Relaxed structures: WTiRu2O8

In WTiRu2O8, every W atom was replaced by Cr, Nb or Hf. Each began in the structure of WTiRu2O8, and the atoms and the lattice relaxed within its symmetry.

WTiRu2O8 (P2/m), relaxed in PBEsol (VASP):
{"group": "P2/m", "cell": {"a": 4.748, "b": 2.828, "c": 9.464, "beta": 90.54}, "sites": [["O", "2m", 0.2765, 0, 0.3548], ["O", "2m", 0.3063, 0, 0.8571], ["O", "2n", 0.1894, 0.5, 0.1001], ["O", "2n", 0.2154, 0.5, 0.604], ["Ru", "2n", 0.494, 0.5, 0.2426], ["Ti", "1a", 0, 0, 0], ["W", "1c", 0, 0, 0.5]]}

WTiRu2O8 (P2/m), relaxed in PBE (CP2K):
{"group": "P2/m", "cell": {"a": 4.778, "b": 2.882, "c": 9.536, "beta": 90.49}, "sites": [["O", "2m", 0.2733, 0, 0.3561], ["O", "2m", 0.3078, 0, 0.8558], ["O", "2n", 0.187, 0.5, 0.0994], ["O", "2n", 0.2112, 0.5, 0.6008], ["Ru", "2n", 0.4939, 0.5, 0.243], ["Ti", "1a", 0, 0, 0], ["W", "1c", 0, 0, 0.5]]}

CrTiRu2O8 (P2/m), relaxed in PBE (CP2K) (doubtful):
{"group": "P2/m", "cell": {"a": 4.673, "b": 2.863, "c": 9.334, "beta": 91.05}, "sites": [["Cr", "1c", 0, 0, 0.5], ["O", "2m", 0.2845, 0, 0.3602], ["O", "2m", 0.3008, 0, 0.8498], ["O", "2n", 0.1936, 0.5, 0.1018], ["O", "2n", 0.1972, 0.5, 0.5965], ["Ru", "2n", 0.4989, 0.5, 0.2572], ["Ti", "1a", 0, 0, 0]]}

NbTiRu2O8 (P2/m), relaxed in PBE (CP2K):
{"group": "P2/m", "cell": {"a": 4.653, "b": 3.091, "c": 9.293, "beta": 90.44}, "sites": [["Nb", "1c", 0, 0, 0.5], ["O", "2m", 0.302, 0, 0.6549], ["O", "2m", 0.3123, 0, 0.1504], ["O", "2n", 0.1875, 0.5, 0.9045], ["O", "2n", 0.1974, 0.5, 0.4025], ["Ru", "2n", 0.4937, 0.5, 0.7588], ["Ti", "1a", 0, 0, 0]]}

HfTiRu2O8 (P2/m), relaxed in PBE (CP2K):
{"group": "P2/m", "cell": {"a": 4.658, "b": 3.117, "c": 9.312, "beta": 90.06}, "sites": [["Hf", "1c", 0, 0, 0.5], ["O", "2m", 0.3101, 0, 0.8497], ["O", "2m", 0.3172, 0, 0.3381], ["O", "2n", 0.1901, 0.5, 0.0937], ["O", "2n", 0.1982, 0.5, 0.6019], ["Ru", "2n", 0.4983, 0.5, 0.2414], ["Ti", "1a", 0, 0, 0]]}

CrTiRu2O8 (P2/m), held on the lattice of WTiRu2O8, relaxed in PBEsol (VASP) (doubtful):
{"group": "P2/m", "cell": {"a": 4.749, "b": 2.828, "c": 9.465, "beta": 90.54}, "sites": [["Cr", "1c", 0, 0, 0.5], ["O", "2m", 0.2832, 0, 0.3609], ["O", "2m", 0.3017, 0, 0.8484], ["O", "2n", 0.1942, 0.5, 0.1022], ["O", "2n", 0.199, 0.5, 0.5967], ["Ru", "2n", 0.499, 0.5, 0.2584], ["Ti", "1a", 0, 0, 0]]}

CrTiRu2O8 (P2/m), held on the lattice of WTiRu2O8, relaxed in PBE (CP2K) (doubtful):
{"group": "P2/m", "cell": {"a": 4.779, "b": 2.883, "c": 9.533, "beta": 90.48}, "sites": [["Cr", "1c", 0, 0, 0.5], ["O", "2m", 0.2843, 0, 0.3599], ["O", "2m", 0.3033, 0, 0.8478], ["O", "2n", 0.1915, 0.5, 0.1006], ["O", "2n", 0.1978, 0.5, 0.5957], ["Ru", "2n", 0.4994, 0.5, 0.2582], ["Ti", "1a", 0, 0, 0]]}
